Relaxed structures: Al3P2As

A uniaxial stress strained Al3P2As along [0001]. Positive strain is tensile. The atoms and the rest of the lattice relaxed, so that the only stress is the imposed one.

Al3P2As (P3m1), -1% uniaxial strain along [0001], relaxed in PBE:
{"group": "P3m1", "cell": {"a": 3.945, "c": 19.219}, "sites": [["Al", "1a", 0, 0, 0.1602], ["Al", "1a", 0, 0, 0.5069], ["Al", "1a", 0, 0, 0.8335], ["Al", "1c", "2/3", "1/3", 0.3336], ["Al", "1c", "2/3", "1/3", 0.6701], ["Al", "1c", "2/3", "1/3", 0.997], ["As", "1a", 0, 0, 0.3785], ["As", "1c", "2/3", "1/3", 0.2053], ["P", "1a", 0, 0, 0.0363], ["P", "1a", 0, 0, 0.7095], ["P", "1c", "2/3", "1/3", 0.5461], ["P", "1c", "2/3", "1/3", 0.873]]}

Al3P2As (P3m1), -0.5% uniaxial strain along [0001], relaxed in PBE:
{"group": "P3m1", "cell": {"a": 3.941, "c": 19.316}, "sites": [["Al", "1a", 0, 0, 0.1601], ["Al", "1a", 0, 0, 0.5068], ["Al", "1a", 0, 0, 0.8334], ["Al", "1c", "2/3", "1/3", 0.3334], ["Al", "1c", "2/3", "1/3", 0.67], ["Al", "1c", "2/3", "1/3", 0.9968], ["As", "1a", 0, 0, 0.3786], ["As", "1c", "2/3", "1/3", 0.2054], ["P", "1a", 0, 0, 0.0365], ["P", "1a", 0, 0, 0.7097], ["P", "1c", "2/3", "1/3", 0.5462], ["P", "1c", "2/3", "1/3", 0.8731]]}

Al3P2As (P3m1), +0.5% uniaxial strain along [0001], relaxed in PBE:
{"group": "P3m1", "cell": {"a": 3.934, "c": 19.51}, "sites": [["Al", "1a", 0, 0, 0.1598], ["Al", "1a", 0, 0, 0.5065], ["Al", "1a", 0, 0, 0.8331], ["Al", "1c", "2/3", "1/3", 0.3331], ["Al", "1c", "2/3", "1/3", 0.6697], ["Al", "1c", "2/3", "1/3", 0.9965], ["As", "1a", 0, 0, 0.3789], ["As", "1c", "2/3", "1/3", 0.2057], ["P", "1a", 0, 0, 0.0368], ["P", "1a", 0, 0, 0.71], ["P", "1c", "2/3", "1/3", 0.5465], ["P", "1c", "2/3", "1/3", 0.8734]]}

Al3P2As (P3m1), +1% uniaxial strain along [0001], relaxed in PBE:
{"group": "P3m1", "cell": {"a": 3.93, "c": 19.607}, "sites": [["Al", "1a", 0, 0, 0.1596], ["Al", "1a", 0, 0, 0.5064], ["Al", "1a", 0, 0, 0.833], ["Al", "1c", "2/3", "1/3", 0.333], ["Al", "1c", "2/3", "1/3", 0.6696], ["Al", "1c", "2/3", "1/3", 0.9964], ["As", "1a", 0, 0, 0.379], ["As", "1c", "2/3", "1/3", 0.2058], ["P", "1a", 0, 0, 0.0369], ["P", "1a", 0, 0, 0.7101], ["P", "1c", "2/3", "1/3", 0.5467], ["P", "1c", "2/3", "1/3", 0.8736]]}

Al3P2As (P3m1), +1% uniaxial strain along [0001], other dimensions held, relaxed in PBE:
{"group": "P3m1", "cell": {"a": 3.938, "c": 19.607}, "sites": [["Al", "1a", 0, 0, 0.1597], ["Al", "1a", 0, 0, 0.5064], ["Al", "1a", 0, 0, 0.833], ["Al", "1c", "2/3", "1/3", 0.3331], ["Al", "1c", "2/3", "1/3", 0.6696], ["Al", "1c", "2/3", "1/3", 0.9964], ["As", "1a", 0, 0, 0.3789], ["As", "1c", "2/3", "1/3", 0.2057], ["P", "1a", 0, 0, 0.0369], ["P", "1a", 0, 0, 0.7101], ["P", "1c", "2/3", "1/3", 0.5466], ["P", "1c", "2/3", "1/3", 0.8735]]}
